Relaxed structures: LaCrF6

One point defect at a time was put into LaCrF6: Cr-on-La antisite; Cu interstitial. The perfect cell has 32 atoms. Its lattice was held, and the atoms relaxed.

A neutral Cr-on-La antisite in LaCrF6 (Fm-3m), 32-atom cell, spin-polarized, relaxed in HSE06:
{"group": "Pm-3m", "cell": {"a": 8.468}, "sites": [["Cr", "1a", 0, 0, 0], ["Cr", "1b", 0.5, 0.5, 0.5], ["Cr", "3d", 0, 0, 0.5], ["F", "6e", 0, 0, 0.2429], ["F", "6f", 0.2745, 0.5, 0.5], ["F", "12h", 0, 0.2232, 0.5], ["La", "3c", 0, 0.5, 0.5]]}

A neutral Cr-on-La antisite in LaCrF6 (Fm-3m), 32-atom cell, spin-polarized, relaxed in PBEsol:
{"group": "Pm-3m", "cell": {"a": 8.422}, "sites": [["Cr", "1a", 0, 0, 0], ["Cr", "1b", 0.5, 0.5, 0.5], ["Cr", "3d", 0, 0, 0.5], ["F", "6e", 0, 0, 0.244], ["F", "6f", 0.2741, 0.5, 0.5], ["F", "12h", 0, 0.224, 0.5], ["La", "3c", 0, 0.5, 0.5]]}

A neutral Cr-on-La antisite in LaCrF6 (Fm-3m), 32-atom cell, spin-polarized, relaxed in r2SCAN:
{"group": "Pm-3m", "cell": {"a": 8.472}, "sites": [["Cr", "1a", 0, 0, 0], ["Cr", "1b", 0.5, 0.5, 0.5], ["Cr", "3d", 0, 0, 0.5], ["F", "6e", 0, 0, 0.2436], ["F", "6f", 0.2747, 0.5, 0.5], ["F", "12h", 0, 0.2233, 0.5], ["La", "3c", 0, 0.5, 0.5]]}

A neutral Cr-on-La antisite in LaCrF6 (Fm-3m), 32-atom cell, spin-polarized, relaxed in r2SCAN+rVV10:
{"group": "Pm-3m", "cell": {"a": 8.451}, "sites": [["Cr", "1a", 0, 0, 0], ["Cr", "1b", 0.5, 0.5, 0.5], ["Cr", "3d", 0, 0, 0.5], ["F", "6e", 0, 0, 0.2439], ["F", "6f", 0.2746, 0.5, 0.5], ["F", "12h", 0, 0.2234, 0.5], ["La", "3c", 0, 0.5, 0.5]]}

A neutral Cu interstitial in LaCrF6 (Fm-3m), 32-atom cell, spin-polarized, relaxed in HSE06:
{"group": "P-43m", "cell": {"a": 8.468}, "sites": [["Cr", "4e", 0.2464, 0.2464, 0.2464], ["Cu", "1b", 0.5, 0.5, 0.5], ["F", "12i", 0.0218, 0.2475, 0.2475], ["F", "12i", 0.2452, 0.2452, 0.4721], ["La", "4e", 0.252, 0.252, 0.748]]}

A neutral Cu interstitial in LaCrF6 (Fm-3m), 32-atom cell, spin-polarized, relaxed in PBEsol (doubtful):
{"group": "P-43m", "cell": {"a": 8.422}, "sites": [["Cr", "4e", 0.2456, 0.2456, 0.2456], ["Cu", "1b", 0.5, 0.5, 0.5], ["F", "12i", 0.0205, 0.2474, 0.2474], ["F", "12i", 0.2463, 0.2463, 0.4715], ["La", "4e", 0.2533, 0.2533, 0.7467]]}

A neutral Cu interstitial in LaCrF6 (Fm-3m), 32-atom cell, spin-polarized, relaxed in r2SCAN:
{"group": "P-43m", "cell": {"a": 8.472}, "sites": [["Cr", "4e", 0.2459, 0.2459, 0.2459], ["Cu", "1b", 0.5, 0.5, 0.5], ["F", "12i", 0.0215, 0.2473, 0.2473], ["F", "12i", 0.2454, 0.2454, 0.4714], ["La", "4e", 0.2528, 0.2528, 0.7472]]}

A neutral Cu interstitial in LaCrF6 (Fm-3m), 32-atom cell, spin-polarized, relaxed in r2SCAN+rVV10:
{"group": "P-43m", "cell": {"a": 8.451}, "sites": [["Cr", "4e", 0.2459, 0.2459, 0.2459], ["Cu", "1b", 0.5, 0.5, 0.5], ["F", "12i", 0.0213, 0.2473, 0.2473], ["F", "12i", 0.2453, 0.2453, 0.4715], ["La", "4e", 0.2529, 0.2529, 0.7471]]}
